Crystal record: SmV2Fe5Co5 (Imm2)

The starting structure is Materials Project mp-1219062.

VASP relaxed the atoms and the lattice in PBE, with PBE PAW potentials (V_pv, Fe_pv, Co, Sm_3), a 520 eV cutoff, Gaussian smearing of 0.1 eV and 6×6×6 k-points along the computed cell's own vectors. The spins are collinear and spin–orbit coupling is left out, so no moment has an orbital part. An atom's moment is the part within a sphere round it, so the atoms' moments needn't add up to the cell's. In a test, such moments on V to Ni lay typically 0.2 to 0.4 μB from measured ordered moments. In a test, a search of spin orders like the one below ended with antiparallel spins for three in four known antiferromagnets, and with parallel ones for seven in eight ferromagnets.

Computing times, on virtual CPUs of a shared Intel Xeon server
Method | k-points | Work | Runs | Total CPU time
PBE (VASP) | 6×6×6 | 1 cell of 13 atoms, relaxed | 5 | 21 h
A total includes any relaxation, mostly from another method's geometry, and further runs for band edges, spin states, other properties or references, whose cells and meshes can differ.

The 4f electrons of Sm are frozen in the core, as in Sm³⁺, so no computed moment includes theirs. By Hund's rules the free ion has 0.71 μB, from spin and orbit together, and a crystal's field can lower that. The PBE formation energy is against the pure elements, each relaxed by the same method, and has no fitted corrections. In a test on known compounds, such values lay typically 0.05 eV per atom from measured enthalpies, and over 0.18 in one case of ten. It doesn't show whether the crystal is stable against other compounds.

The crystal is orthorhombic, Imm2 (No. 44), with a = 4.651 Å, b = 8.433 Å, c = 8.441 Å. These and the sites are of the conventional cell, and the computed one has 13 atoms.

Element | Site | Position | Spin moment in PBE, without the 4f electrons of Sm (μB)
V | 2a | 0, 0, 0.6408 | −0.89
V | 2a | 0, 0, 0.3591 | −0.77
Fe | 8e | 0.2504, 0.2488, 0.2498 | 1.89
Fe | 2b | 0, 1/2, 0.2723 | 2.05
Co | 4d | 0, 0.2710, 0.4991 | 1.15
Co | 2b | 1/2, 0, 0.2265 | 1.08
Co | 4d | 0, 0.3598, 0.0011 | 1.58
Sm | 2a | 0, 0, 0.0015 | −0.20

Net spin moment of the 13-atom cell, without the 4f electrons of Sm: PBE gives 13.62 μB
Formation energy: PBE gives −0.066 eV/atom
Volume: PBE gives 12.73 Å³ per atom

In PBE the state given has antiparallel spins that don't cancel, and no gap or one of under 0.1 eV. Its spins started with sizes of 2.5 μB on V, 3 μB on Fe and 2.5 μB on Co. The crystal was first relaxed from a start with parallel spins, and two other patterns of signs were then tried at that geometry. The first state is the one given. The nearest other had antiparallel spins that cancel, and lay 111 meV per atom of Co, Fe or V above it. An order that wasn't tried may lie lower. The relaxation kept the symmetry of the atoms and their starting spins. Any distortions of under 0.02 Å were then averaged out.